Crystal record: Na2MoSe4 (P-62m)

This crystal was modelled from Na2OsO4 (P-62m) by replacing O by Se, then replacing Os by Mo.

The geometry is from PBE (GPAW, 500 eV cutoff) under symmetry constraints. Values from the machine-learned potential MACE-MPA-0 follow a separate relaxation.

Computing times, on virtual CPUs of a shared server
Method | k-points | One run
PBE (GPAW) | 3×3×10 | 4 min on 8 CPUs
r2SCAN (VASP) | 3×3×10 | not given
MACE-MPA-0 | n/a | under 1 s on 1 CPU
One run is the wall time to compute the 21-atom cell from scratch, at fixed geometry with those k-points, plus any analysis of its bands, orbitals and charges, which differs between methods.

A machine-learned potential finds that this structure, once disturbed, distorts and gains at least 59 meV per atom.

The crystal is hexagonal (P-62m). Its primitive cell in extended XYZ format, in Å:
21
Lattice="6.47 -11.2063 0 6.47 11.2063 0 0 0 3.4282" pbc="T T T"
Se 10.524 0 1.714
Se 1.208 -2.093 1.714
Se 1.208 2.093 1.714
Se 6.783 0 1.714
Se 3.079 -5.332 1.714
Se 3.079 5.332 1.714
Se 8.741 2.513 0
Se 6.393 6.313 0
Se 4.276 2.38 0
Se 8.741 -2.513 0
Se 6.393 -6.313 0
Se 4.276 -2.38 0
Na 0 0 0
Na 6.47 -3.735 1.714
Na 6.47 3.735 1.714
Na 3.613 0 1.714
Na 4.664 -8.078 1.714
Na 4.664 8.078 1.714
Mo 8.573 0 0
Mo 2.183 -3.782 0
Mo 2.183 3.782 0

Mo has 6 Se at 2.48 to 2.60 Å.

Band gap (eV): PBE gives 0.13
Formation energy (eV/atom): PBE gives −0.546, MACE-MPA-0 gives −0.568
Volume per atom (Å³): PBE gives 23.67, MACE-MPA-0 gives 22.90

The PBE gap is so narrow that the bands may be crossed or inverted.

At 0 K, MACE-MPA-0 finds a vibration that is very soft or unstable.